Relaxed structures: BaLaAl2Si2

One point defect at a time was put into BaLaAl2Si2: Al vacancy; Si vacancy; Ba-on-La antisite. The perfect cell has 36 atoms. Its lattice was held, and the atoms relaxed.

BaLaAl2Si2 (P6/mmm), relaxed in PBEsol (VASP):
{"group": "P6/mmm", "cell": {"a": 4.349, "c": 18.413}, "sites": [["Al", "4h", "1/3", "2/3", 0.1433], ["Ba", "1a", 0, 0, 0], ["Ba", "1b", 0, 0, 0.5], ["La", "2e", 0, 0, 0.2616], ["Si", "4h", "1/3", "2/3", 0.3703]]}

A neutral Al vacancy in BaLaAl2Si2 (P6/mmm), 36-atom cell, relaxed in PBEsol (VASP):
{"group": "P31m", "cell": {"a": 7.532, "c": 18.413}, "sites": [["Al", "1a", 0, 0, 0.6056], ["Al", "2b", "1/3", "2/3", 0.6064], ["Al", "2b", "1/3", "2/3", 0.8916], ["Al", "3c", 0, 0.3104, 0.8914], ["Al", "3c", 0, 0.3331, 0.6075], ["Ba", "3c", 0, 0.6654, 0.749], ["Ba", "3c", 0, 0.6675, 0.2506], ["La", "3c", 0, 0.6598, 0.0125], ["La", "3c", 0, 0.6673, 0.4886], ["Si", "1a", 0, 0, 0.1163], ["Si", "1a", 0, 0, 0.3795], ["Si", "2b", "1/3", "2/3", 0.1211], ["Si", "2b", "1/3", "2/3", 0.3813], ["Si", "3c", 0, 0.3327, 0.1221], ["Si", "3c", 0, 0.3344, 0.3799]]}

A neutral Si vacancy in BaLaAl2Si2 (P6/mmm), 36-atom cell, relaxed in PBEsol (VASP):
{"group": "P31m", "cell": {"a": 7.532, "c": 18.413}, "sites": [["Al", "1a", 0, 0, 0.6112], ["Al", "1a", 0, 0, 0.8922], ["Al", "2b", "1/3", "2/3", 0.6007], ["Al", "2b", "1/3", "2/3", 0.8928], ["Al", "3c", 0, 0.3332, 0.8923], ["Al", "3c", 0, 0.3335, 0.6053], ["Ba", "3c", 0, 0.6643, 0.7487], ["Ba", "3c", 0, 0.6724, 0.251], ["La", "3c", 0, 0.6665, 0.0113], ["La", "3c", 0, 0.6739, 0.4869], ["Si", "1a", 0, 0, 0.12], ["Si", "2b", "1/3", "2/3", 0.1221], ["Si", "2b", "1/3", "2/3", 0.3871], ["Si", "3c", 0, 0.3338, 0.1222], ["Si", "3c", 0, 0.3497, 0.3795]]}

A neutral Ba-on-La antisite in BaLaAl2Si2 (P6/mmm), 36-atom cell, relaxed in PBEsol (VASP):
{"group": "P6mm", "cell": {"a": 7.532, "c": 18.413}, "sites": [["Al", "6d", 0, 0.3334, 0.6058], ["Al", "6d", 0, 0.3353, 0.8883], ["Ba", "1a", 0, 0, 0.0106], ["Ba", "1a", 0, 0, 0.253], ["Ba", "1a", 0, 0, 0.7484], ["Ba", "2b", "1/3", "2/3", 0.2534], ["Ba", "2b", "1/3", "2/3", 0.7475], ["La", "1a", 0, 0, 0.4895], ["La", "2b", "1/3", "2/3", 0.0116], ["La", "2b", "1/3", "2/3", 0.4889], ["Si", "6d", 0, 0.3329, 0.3813], ["Si", "6d", 0, 0.339, 0.1239]]}
